Relaxed structures: Ga3NPSb

Films of Ga3NPSb with (11-20) faces were cut to different thicknesses. Each has the bulk's composition, and bare surfaces. Indices refer to the conventional cell of the ordered crystal (P3m1). The in-plane lattice was held at the bulk's, and all atoms relaxed.

Ga3NPSb (P3m1), relaxed in r2SCAN:
{"group": "P3m1", "cell": {"a": 3.785, "c": 9.555}, "sites": [["Ga", "1a", 0, 0, 0.3633], ["Ga", "1b", "1/3", "2/3", 0.032], ["Ga", "1c", "2/3", "1/3", 0.6157], ["N", "1a", 0, 0, 0.5672], ["P", "1b", "1/3", "2/3", 0.2739], ["Sb", "1c", "2/3", "1/3", 0.898]]}

Ga3NPSb (P3m1), relaxed in PBEsol:
{"group": "P3m1", "cell": {"a": 3.748, "c": 9.636}, "sites": [["Ga", "1a", 0, 0, 0.3653], ["Ga", "1b", "1/3", "2/3", 0.0353], ["Ga", "1c", "2/3", "1/3", 0.6117], ["N", "1a", 0, 0, 0.5677], ["P", "1b", "1/3", "2/3", 0.2747], ["Sb", "1c", "2/3", "1/3", 0.8952]]}

Ga3NPSb (P3m1), relaxed in r2SCAN+SOC:
{"group": "P3m1", "cell": {"a": 3.786, "c": 9.553}, "sites": [["Ga", "1a", 0, 0, 0.3633], ["Ga", "1b", "1/3", "2/3", 0.0319], ["Ga", "1c", "2/3", "1/3", 0.6157], ["N", "1a", 0, 0, 0.5672], ["P", "1b", "1/3", "2/3", 0.2739], ["Sb", "1c", "2/3", "1/3", 0.898]]}

The (11-20) surface of Ga3NPSb (P3m1), 3.7 Å film, relaxed in r2SCAN:
12
Lattice="9.5549 0 0 0 6.5567 0 0 0 14.8736" pbc="T T F"
Sb 0.988 1.088 5.905
P 7.168 3.68 6.238
Ga 9.312 3.147 7.057
Ga 3.31 0.727 7.207
N 4.204 5.608 7.271
Ga 6.071 5.419 7.36
Ga 6.071 2.141 7.513
N 4.204 2.33 7.603
Ga 3.31 4.006 7.667
Ga 9.312 6.426 7.817
P 7.168 0.402 8.636
Sb 0.988 4.366 8.969

The (11-20) surface of Ga3NPSb (P3m1), 3.7 Å film, relaxed in PBEsol:
12
Lattice="9.637 0 0 0 6.4903 0 0 0 14.8736" pbc="T T F"
Sb 1.009 1.097 5.908
P 7.235 3.637 6.227
Ga 9.377 3.117 7.082
Ga 3.332 0.715 7.213
N 4.248 5.547 7.266
Ga 6.119 5.358 7.361
Ga 6.119 2.113 7.513
N 4.248 2.302 7.607
Ga 3.332 3.961 7.661
Ga 9.377 6.362 7.791
P 7.235 0.392 8.646
Sb 1.009 4.342 8.966

The (11-20) surface of Ga3NPSb (P3m1), 3.7 Å film, relaxed in r2SCAN+SOC:
12
Lattice="9.5507 0 0 0 6.5571 0 0 0 14.8736" pbc="T T F"
Sb 0.987 1.088 5.905
P 7.164 3.681 6.237
Ga 9.308 3.149 7.057
Ga 3.308 0.727 7.207
N 4.202 5.608 7.27
Ga 6.069 5.419 7.36
Ga 6.069 2.141 7.513
N 4.202 2.329 7.603
Ga 3.308 4.005 7.667
Ga 9.308 6.427 7.817
P 7.164 0.402 8.636
Sb 0.987 4.367 8.969

The (11-20) surface of Ga3NPSb (P3m1), 5.6 Å film, relaxed in r2SCAN:
18
Lattice="9.5549 0 0 0 6.5567 0 0 0 16.7471" pbc="T T F"
Sb 1.006 0.946 5.894
P 6.848 3.237 6.237
Ga 9.187 3.087 6.535
Ga 6.056 5.334 6.834
N 4.217 5.682 6.876
Ga 3.494 0.905 6.97
P 7.214 0.185 8.374
Ga 0.049 0.363 8.374
N 4.145 2.202 8.374
Ga 6.135 2.321 8.374
Sb 0.892 4.446 8.374
Ga 3.558 4.555 8.374
Ga 3.494 0.905 9.778
Ga 6.056 5.334 9.913
N 4.217 5.682 9.871
Ga 9.187 3.087 10.212
P 6.848 3.237 10.51
Sb 1.006 0.946 10.853

The (11-20) surface of Ga3NPSb (P3m1), 5.6 Å film, relaxed in PBEsol:
18
Lattice="9.637 0 0 0 6.4903 0 0 0 16.7471" pbc="T T F"
Sb 1.016 0.926 5.913
P 6.916 3.188 6.234
Ga 9.262 3.065 6.563
Ga 6.106 5.277 6.843
N 4.256 5.605 6.877
Ga 3.513 0.885 6.981
P 7.269 0.195 8.374
Ga 0.025 0.412 8.374
N 4.175 2.238 8.374
Ga 6.185 2.324 8.374
Sb 0.917 4.43 8.374
Ga 3.616 4.432 8.374
Ga 3.513 0.885 9.766
Ga 6.106 5.277 9.904
N 4.256 5.605 9.87
Ga 9.262 3.065 10.184
P 6.916 3.188 10.513
Sb 1.016 0.926 10.835

The (11-20) surface of Ga3NPSb (P3m1), 5.6 Å film, relaxed in r2SCAN+SOC:
18
Lattice="9.5507 0 0 0 6.5571 0 0 0 16.7471" pbc="T T F"
Sb 1.006 0.947 5.893
P 6.844 3.237 6.237
Ga 9.182 3.088 6.535
Ga 6.054 5.334 6.834
N 4.214 5.682 6.876
Ga 3.493 0.905 6.969
P 7.211 0.184 8.374
Ga 0.049 0.364 8.374
N 4.143 2.201 8.374
Ga 6.132 2.32 8.374
Sb 0.892 4.447 8.374
Ga 3.556 4.556 8.374
Ga 3.493 0.905 9.778
Ga 6.054 5.334 9.913
N 4.214 5.682 9.871
Ga 9.182 3.088 10.212
P 6.844 3.237 10.51
Sb 1.006 0.947 10.854

The (11-20) surface of Ga3NPSb (P3m1), 7.5 Å film, relaxed in r2SCAN:
24
Lattice="9.5549 0 0 0 6.5567 0 0 0 18.6207" pbc="T T F"
Sb 1.069 0.967 5.739
P 6.84 3.253 6.192
Ga 9.184 3.004 6.539
Ga 6.022 5.297 6.943
N 4.195 5.669 7.12
Ga 3.421 0.877 7.172
Ga 9.473 0.224 8.043
Ga 6.148 2.288 8.266
Sb 0.896 4.398 8.335
P 7.13 0.142 8.384
N 4.163 2.212 8.428
Ga 3.565 4.452 8.46
Ga 3.565 1.174 10.16
P 7.13 3.421 10.237
N 4.163 5.49 10.192
Sb 0.896 1.119 10.286
Ga 6.148 5.566 10.355
Ga 9.473 3.502 10.578
Ga 3.421 4.156 11.448
N 4.195 2.391 11.501
Ga 6.022 2.019 11.678
Ga 9.184 6.282 12.082
P 6.84 6.531 12.429
Sb 1.069 4.246 12.882

The (11-20) surface of Ga3NPSb (P3m1), 7.5 Å film, relaxed in PBEsol:
24
Lattice="9.637 0 0 0 6.4903 0 0 0 18.6207" pbc="T T F"
Sb 1.08 0.953 5.754
P 6.912 3.211 6.183
Ga 9.26 2.978 6.566
Ga 6.076 5.238 6.964
N 4.237 5.595 7.134
Ga 3.434 0.861 7.195
Ga 9.535 0.253 8.045
Ga 6.194 2.28 8.259
Sb 0.915 4.37 8.349
P 7.189 0.148 8.401
N 4.199 2.223 8.42
Ga 3.609 4.343 8.45
Ga 3.609 1.098 10.171
P 7.189 3.394 10.219
N 4.199 5.468 10.2
Sb 0.915 1.124 10.272
Ga 6.194 5.525 10.362
Ga 9.535 3.498 10.576
Ga 3.434 4.106 11.425
N 4.237 2.35 11.486
Ga 6.076 1.993 11.657
Ga 9.26 6.223 12.054
P 6.912 6.456 12.438
Sb 1.08 4.198 12.867

The (11-20) surface of Ga3NPSb (P3m1), 7.5 Å film, relaxed in r2SCAN+SOC:
24
Lattice="9.5507 0 0 0 6.5571 0 0 0 18.6207" pbc="T T F"
Sb 1.068 0.967 5.739
P 6.836 3.253 6.191
Ga 9.18 3.005 6.538
Ga 6.02 5.297 6.943
N 4.193 5.669 7.119
Ga 3.42 0.877 7.172
Ga 9.469 0.225 8.044
Ga 6.146 2.288 8.266
Sb 0.896 4.399 8.333
P 7.127 0.142 8.384
N 4.161 2.211 8.428
Ga 3.563 4.453 8.46
Ga 3.563 1.174 10.161
P 7.127 3.421 10.237
N 4.161 5.49 10.193
Sb 0.896 1.12 10.288
Ga 6.146 5.567 10.355
Ga 9.469 3.503 10.577
Ga 3.42 4.156 11.449
N 4.193 2.391 11.501
Ga 6.02 2.019 11.678
Ga 9.18 6.283 12.082
P 6.836 6.531 12.429
Sb 1.068 4.246 12.882
